Relaxed structures: Cs2RbAgF6

One point defect at a time was put into Cs2RbAgF6: Cs-on-Rb antisite; Ag vacancy. The perfect cell has 40 atoms. Its lattice was held, and the atoms relaxed.

Cs2RbAgF6 (Fm-3m), relaxed in PBE (CP2K):
{"group": "Fm-3m", "cell": {"a": 9.592}, "sites": [["Ag", "4a", 0, 0, 0], ["Cs", "8c", 0.25, 0.25, 0.25], ["F", "24e", 0, 0, 0.2217], ["Rb", "4b", 0, 0, 0.5]]}

A neutral Cs-on-Rb antisite in Cs2RbAgF6 (Fm-3m), 40-atom cell, relaxed in PBEsol (VASP):
{"group": "Pm-3m", "cell": {"a": 9.336}, "sites": [["Ag", "1a", 0, 0, 0], ["Ag", "3c", 0, 0.5, 0.5], ["Cs", "1b", 0.5, 0.5, 0.5], ["Cs", "8g", 0.2446, 0.2446, 0.2446], ["F", "6e", 0, 0, 0.2241], ["F", "6f", 0.2165, 0.5, 0.5], ["F", "12h", 0, 0.2753, 0.5], ["Rb", "3d", 0, 0, 0.5]]}

A neutral Cs-on-Rb antisite in Cs2RbAgF6 (Fm-3m), 40-atom cell, relaxed in PBE (CP2K):
{"group": "Pm-3m", "cell": {"a": 9.592}, "sites": [["Ag", "1a", 0, 0, 0], ["Ag", "3c", 0, 0.5, 0.5], ["Cs", "1b", 0.5, 0.5, 0.5], ["Cs", "8g", 0.244, 0.244, 0.244], ["F", "6e", 0, 0, 0.2234], ["F", "6f", 0.2145, 0.5, 0.5], ["F", "12h", 0, 0.2756, 0.5], ["Rb", "3d", 0, 0, 0.5]]}

A neutral Ag vacancy in Cs2RbAgF6 (Fm-3m), 40-atom cell, relaxed in PBEsol (VASP):
{"group": "Pm-3m", "cell": {"a": 9.336}, "sites": [["Ag", "3c", 0, 0.5, 0.5], ["Cs", "8g", 0.2194, 0.2194, 0.2194], ["F", "6e", 0, 0, 0.238], ["F", "6f", 0.2095, 0.5, 0.5], ["F", "12h", 0, 0.2817, 0.5], ["Rb", "1b", 0.5, 0.5, 0.5], ["Rb", "3d", 0, 0, 0.5]]}

A neutral Ag vacancy in Cs2RbAgF6 (Fm-3m), 40-atom cell, relaxed in PBE (CP2K):
{"group": "Pm-3m", "cell": {"a": 9.592}, "sites": [["Ag", "3c", 0, 0.5, 0.5], ["Cs", "8g", 0.2222, 0.2222, 0.2222], ["F", "6e", 0, 0, 0.241], ["F", "6f", 0.2089, 0.5, 0.5], ["F", "12h", 0, 0.2812, 0.5], ["Rb", "1b", 0.5, 0.5, 0.5], ["Rb", "3d", 0, 0, 0.5]]}
